SnReS2Te2 (Pmn21)

This crystal was built from WReS2Te2 (Pmn21; itself made from WTe2 by substitution) by replacing W by Sn.

How was it computed?
r2SCAN+D3(BJ): meta-GGA DFT (VASP), gave the structure
rev-vdW-DF2: plane-wave DFT (VASP), relaxed for itself
LAK: meta-GGA DFT (VASP), at the r2SCAN+D3(BJ) geometry
LDA: plane-wave DFT (GPAW), at the r2SCAN+D3(BJ) geometry

Computing times, on virtual CPUs of a shared Intel Xeon server
Method | k-points | One run
r2SCAN+D3(BJ) (VASP) | 10×6×3 | not given
r2SCAN+D3(BJ) (GPAW) | 10×6×3 | 4.6 min on 8 CPUs
rev-vdW-DF2 (VASP) | 10×6×3 | not given
LDA (GPAW) | 10×6×3 | 2.8 min on 6 CPUs
LAK (VASP) | 10×6×3 | not given
One run is the wall time to compute the 12-atom cell from scratch, at fixed geometry with those k-points, plus any analysis of its bands, orbitals and charges, which differs between methods.

The cell's proportions changed by 30% as it relaxed. A machine-learned potential finds that this structure, once disturbed, distorts and gains at least 35 meV per atom. The formation energy's elemental references include the S8 molecule. The density of states is a broadened average over interpolated bands, and can be 20% or more from the value at the Fermi level itself.

Where are the atoms?
data_SnReS2Te2
_symmetry_space_group_name_H-M 'Pmn21'
_symmetry_Int_Tables_number 31
_cell_length_a 3.406
_cell_length_b 7.062
_cell_length_c 12.332
_cell_angle_alpha 90
_cell_angle_beta 90
_cell_angle_gamma 90
loop_
_atom_site_label
_atom_site_fract_x
_atom_site_fract_y
_atom_site_fract_z
S1 0 0.2584 0.4007
S2 0 0.1779 0.8835
Te1 0 0.9256 0.6384
Te2 0 0.6182 0.141
Sn1 0 0.611 0.4879
Re1 0 0.9057 0.9938

What does the calculation predict?
Method | Formation energy (eV/atom) | Volume per atom (Å³) | Density of states within 0.4 eV of E_F (states/eV per atom)
r2SCAN+D3(BJ) | −0.164 | 24.72 | 0.46
rev-vdW-DF2 | −0.152 | 24.62 | 0.53
LAK | n/a | n/a | 0.41
LDA | n/a | n/a | 0.54

It has no band gap in r2SCAN+D3(BJ).